Relaxed structures: Y4AsSb3

In Y4AsSb3, one As atom in 4 was replaced by Si or Sn. All runs used one cell of 32 atoms, in which the atoms and the lattice relaxed.

Si substituting for As in Y4AsSb3 (Cmmm), 1 in 4, relaxed in r2SCAN (VASP):
{"group": "Immm", "cell": {"a": 8.672, "b": 12.24, "c": 17.265}, "sites": [["As", "2c", 0, 0, 0.5], ["As", "4i", 0, 0, 0.2506], ["Sb", "2b", 0, 0.5, 0.5], ["Sb", "2d", 0, 0.5, 0], ["Sb", "4j", 0, 0.5, 0.2507], ["Sb", "16o", 0.2497, 0.2496, 0.3749], ["Si", "2a", 0, 0, 0], ["Y", "4g", 0, 0.2421, 0], ["Y", "4h", 0, 0.2441, 0.5], ["Y", "8l", 0, 0.2437, 0.25], ["Y", "8m", 0.2364, 0, 0.124], ["Y", "8m", 0.2385, 0, 0.3748]]}

Si substituting for As in Y4AsSb3 (Cmmm), 1 in 4, relaxed in PBEsol (VASP):
{"group": "Immm", "cell": {"a": 8.558, "b": 12.058, "c": 16.994}, "sites": [["As", "2c", 0, 0, 0.5], ["As", "4i", 0, 0, 0.2505], ["Sb", "2b", 0, 0.5, 0.5], ["Sb", "2d", 0, 0.5, 0], ["Sb", "4j", 0, 0.5, 0.2508], ["Sb", "16o", 0.2498, 0.2498, 0.3749], ["Si", "2a", 0, 0, 0], ["Y", "4g", 0, 0.2427, 0], ["Y", "4h", 0, 0.2438, 0.5], ["Y", "8l", 0, 0.2433, 0.25], ["Y", "8m", 0.2365, 0, 0.1243], ["Y", "8m", 0.2377, 0, 0.3748]]}

Sn substituting for As in Y4AsSb3 (Cmmm), 1 in 4, relaxed in r2SCAN (VASP):
{"group": "Immm", "cell": {"a": 8.679, "b": 12.289, "c": 17.373}, "sites": [["As", "2c", 0, 0, 0.5], ["As", "4i", 0, 0, 0.2515], ["Sb", "2b", 0, 0.5, 0.5], ["Sb", "2d", 0, 0.5, 0], ["Sb", "4j", 0, 0.5, 0.2471], ["Sb", "16o", 0.2494, 0.2495, 0.3747], ["Sn", "2a", 0, 0, 0], ["Y", "4g", 0, 0.2504, 0], ["Y", "4h", 0, 0.2447, 0.5], ["Y", "8l", 0, 0.243, 0.2499], ["Y", "8m", 0.2363, 0, 0.3757], ["Y", "8m", 0.245, 0, 0.1295]]}

Sn substituting for As in Y4AsSb3 (Cmmm), 1 in 4, relaxed in PBEsol (VASP):
{"group": "Immm", "cell": {"a": 8.557, "b": 12.105, "c": 17.111}, "sites": [["As", "2c", 0, 0, 0.5], ["As", "4i", 0, 0, 0.2513], ["Sb", "2b", 0, 0.5, 0.5], ["Sb", "2d", 0, 0.5, 0], ["Sb", "4j", 0, 0.5, 0.2465], ["Sb", "16o", 0.2498, 0.2498, 0.3749], ["Sn", "2a", 0, 0, 0], ["Y", "4g", 0, 0.2512, 0], ["Y", "4h", 0, 0.2442, 0.5], ["Y", "8l", 0, 0.2427, 0.2499], ["Y", "8m", 0.2353, 0, 0.3759], ["Y", "8m", 0.2456, 0, 0.1302]]}
